Relaxed structures: Ti2Nb2CN3

One point defect at a time was put into Ti2Nb2CN3: C-on-N antisite (site 3 of 3); Nb vacancy (next to 4 C and 2 N). The perfect cell has 32 atoms. Its lattice was held, and the atoms relaxed.

Ti2Nb2CN3 (P4mm), relaxed in PBEsol:
{"group": "P4mm", "cell": {"a": 3.064, "c": 8.601}, "sites": [["C", "1a", 0, 0, 0.2558], ["N", "1a", 0, 0, 0.745], ["N", "1b", 0.5, 0.5, 0.5052], ["N", "1b", 0.5, 0.5, 0.9934], ["Nb", "1a", 0, 0, 0.9989], ["Nb", "1b", 0.5, 0.5, 0.2542], ["Ti", "1a", 0, 0, 0.5035], ["Ti", "1b", 0.5, 0.5, 0.7441]]}

Ti2Nb2CN3 (P4mm), relaxed in r2SCAN+SOC:
{"group": "P4mm", "cell": {"a": 3.084, "c": 8.661}, "sites": [["C", "1b", 0.5, 0.5, 0.2562], ["N", "1a", 0, 0, 0.5056], ["N", "1a", 0, 0, 0.9925], ["N", "1b", 0.5, 0.5, 0.745], ["Nb", "1a", 0, 0, 0.2539], ["Nb", "1b", 0.5, 0.5, 0.0003], ["Ti", "1a", 0, 0, 0.7437], ["Ti", "1b", 0.5, 0.5, 0.5029]]}

A neutral C-on-N antisite (site 3 of 3) in Ti2Nb2CN3 (P4mm), 32-atom cell, relaxed in r2SCAN:
{"group": "I4mm", "cell": {"a": 6.169, "c": 17.321}, "sites": [["C", "2a", 0, 0, 0.253], ["C", "8c", 0.2497, 0.2497, 0.6221], ["N", "2a", 0, 0, 0.4976], ["N", "2a", 0, 0, 0.754], ["N", "2a", 0, 0, 0.9963], ["N", "4b", 0, 0.5, 0.2536], ["N", "4b", 0, 0.5, 0.4972], ["N", "8c", 0.249, 0.249, 0.8777], ["Nb", "2a", 0, 0, 0.1235], ["Nb", "2a", 0, 0, 0.6238], ["Nb", "4b", 0, 0.5, 0.1224], ["Nb", "8c", 0.2431, 0.2431, 0.2502], ["Ti", "2a", 0, 0, 0.3773], ["Ti", "2a", 0, 0, 0.8773], ["Ti", "4b", 0, 0.5, 0.3785], ["Ti", "8c", 0.2487, 0.2487, 0.4986]]}

A neutral C-on-N antisite (site 3 of 3) in Ti2Nb2CN3 (P4mm), 32-atom cell, relaxed in PBEsol:
{"group": "I4mm", "cell": {"a": 6.127, "c": 17.202}, "sites": [["C", "2a", 0, 0, 0.2527], ["C", "8c", 0.2498, 0.2498, 0.6222], ["N", "2a", 0, 0, 0.4977], ["N", "2a", 0, 0, 0.7535], ["N", "2a", 0, 0, 0.9966], ["N", "4b", 0, 0.5, 0.2533], ["N", "4b", 0, 0.5, 0.4974], ["N", "8c", 0.2493, 0.2493, 0.8777], ["Nb", "2a", 0, 0, 0.1232], ["Nb", "2a", 0, 0, 0.6237], ["Nb", "4b", 0, 0.5, 0.1222], ["Nb", "8c", 0.2449, 0.2449, 0.2508], ["Ti", "2a", 0, 0, 0.3771], ["Ti", "2a", 0, 0, 0.8772], ["Ti", "4b", 0, 0.5, 0.3783], ["Ti", "8c", 0.2492, 0.2492, 0.4983]]}

A neutral C-on-N antisite (site 3 of 3) in Ti2Nb2CN3 (P4mm), 32-atom cell, relaxed in r2SCAN+SOC:
{"group": "I4mm", "cell": {"a": 6.168, "c": 17.323}, "sites": [["C", "2a", 0, 0, 0.253], ["C", "8c", 0.2497, 0.2497, 0.6221], ["N", "2a", 0, 0, 0.4976], ["N", "2a", 0, 0, 0.7539], ["N", "2a", 0, 0, 0.9963], ["N", "4b", 0, 0.5, 0.2536], ["N", "4b", 0, 0.5, 0.4972], ["N", "8c", 0.249, 0.249, 0.8777], ["Nb", "2a", 0, 0, 0.1234], ["Nb", "2a", 0, 0, 0.6237], ["Nb", "4b", 0, 0.5, 0.1224], ["Nb", "8c", 0.243, 0.243, 0.2501], ["Ti", "2a", 0, 0, 0.3773], ["Ti", "2a", 0, 0, 0.8773], ["Ti", "4b", 0, 0.5, 0.3785], ["Ti", "8c", 0.2486, 0.2486, 0.4986]]}

A neutral Nb vacancy (next to 4 C and 2 N) in Ti2Nb2CN3 (P4mm), 32-atom cell, relaxed in r2SCAN:
{"group": "I4mm", "cell": {"a": 6.169, "c": 17.321}, "sites": [["C", "8c", 0.2476, 0.2476, 0.6231], ["N", "2a", 0, 0, 0.2498], ["N", "2a", 0, 0, 0.492], ["N", "2a", 0, 0, 0.7565], ["N", "2a", 0, 0, 0.9994], ["N", "4b", 0, 0.5, 0.2536], ["N", "4b", 0, 0.5, 0.4972], ["N", "8c", 0.2491, 0.2491, 0.8777], ["Nb", "2a", 0, 0, 0.122], ["Nb", "4b", 0, 0.5, 0.123], ["Nb", "8c", 0.2438, 0.2438, 0.7457], ["Ti", "2a", 0, 0, 0.3734], ["Ti", "2a", 0, 0, 0.8829], ["Ti", "4b", 0, 0.5, 0.3793], ["Ti", "8c", 0.2414, 0.2414, 0.5022]]}

A neutral Nb vacancy (next to 4 C and 2 N) in Ti2Nb2CN3 (P4mm), 32-atom cell, relaxed in PBEsol:
{"group": "I4mm", "cell": {"a": 6.127, "c": 17.202}, "sites": [["C", "8c", 0.2469, 0.2469, 0.6232], ["N", "2a", 0, 0, 0.2492], ["N", "2a", 0, 0, 0.4931], ["N", "2a", 0, 0, 0.7552], ["N", "2a", 0, 0, 0.9996], ["N", "4b", 0, 0.5, 0.2531], ["N", "4b", 0, 0.5, 0.4976], ["N", "8c", 0.2491, 0.2491, 0.8778], ["Nb", "2a", 0, 0, 0.122], ["Nb", "4b", 0, 0.5, 0.1229], ["Nb", "8c", 0.2443, 0.2443, 0.7473], ["Ti", "2a", 0, 0, 0.3729], ["Ti", "2a", 0, 0, 0.8819], ["Ti", "4b", 0, 0.5, 0.3789], ["Ti", "8c", 0.2412, 0.2412, 0.5011]]}

A neutral Nb vacancy (next to 4 C and 2 N) in Ti2Nb2CN3 (P4mm), 32-atom cell, relaxed in r2SCAN+SOC:
{"group": "I4mm", "cell": {"a": 6.168, "c": 17.323}, "sites": [["C", "8c", 0.2475, 0.2475, 0.623], ["N", "2a", 0, 0, 0.2498], ["N", "2a", 0, 0, 0.492], ["N", "2a", 0, 0, 0.7566], ["N", "2a", 0, 0, 0.9994], ["N", "4b", 0, 0.5, 0.2536], ["N", "4b", 0, 0.5, 0.4972], ["N", "8c", 0.2491, 0.2491, 0.8777], ["Nb", "2a", 0, 0, 0.1221], ["Nb", "4b", 0, 0.5, 0.123], ["Nb", "8c", 0.2438, 0.2438, 0.7457], ["Ti", "2a", 0, 0, 0.3734], ["Ti", "2a", 0, 0, 0.8829], ["Ti", "4b", 0, 0.5, 0.3793], ["Ti", "8c", 0.2415, 0.2415, 0.5022]]}
